Y2Pt4ZnGa3 (P-4m2)

The starting structure is a calculated one from the Alexandria database (agm004515775).

Method
The geometry is from r2SCAN (VASP, 450 eV cutoff) under symmetry constraints. Values from PBEsol (VASP) and the machine-learned potential SevenNet-0 follow a separate relaxation.

Computing times, on virtual CPUs of a shared Intel Xeon server
Method | k-points | One run
r2SCAN (VASP) | 8×8×3 | not given
r2SCAN (GPAW) | 8×8×3 | 3.5 min on 8 CPUs
PBEsol (VASP) | 8×8×3 | not given
r2SCAN+rVV10 (VASP) | 8×8×3 | not given
mBEEF (VASP) | 8×8×3 | not given
SevenNet-0 | n/a | under 1 s on 1 CPU
One run is the wall time to compute the 10-atom cell from scratch, at fixed geometry with those k-points, plus any analysis of its bands, orbitals and charges, which differs between methods.

The density of states is a broadened average over interpolated bands, and can be 20% or more from the value at the Fermi level itself.

Structure
The crystal is tetragonal (P-4m2). Its primitive cell in POSCAR format:
Y2Pt4ZnGa3
1.0
2.8774 0 2.8774
2.8774 0 -2.8774
0 10.992 0
Zn Ga Y Pt
1 3 2 4
Direct
0.5 0.5 0.5
0 0 0.5
0 0.5 0.8666
0.5 0 0.1334
0 0.5 0.2539
0.5 0 0.7461
0 0 0
0.5 0.5 0
0 0.5 0.6436
0.5 0 0.3564

Properties
Property | r2SCAN | PBEsol | SevenNet-0
Formation energy (eV/atom) | −1.026 | −0.926 | −0.948
Volume per atom (Å³) | 18.20 | 17.87 | 18.63
Bulk modulus (GPa) | n/a | n/a | 128
Density of states at E_F (states/eV per atom) | 0.41 | 0.43 | n/a

It has no band gap in r2SCAN.

Stability
At 0 K, SevenNet-0 finds no imaginary vibration in a supercell of 40 atoms.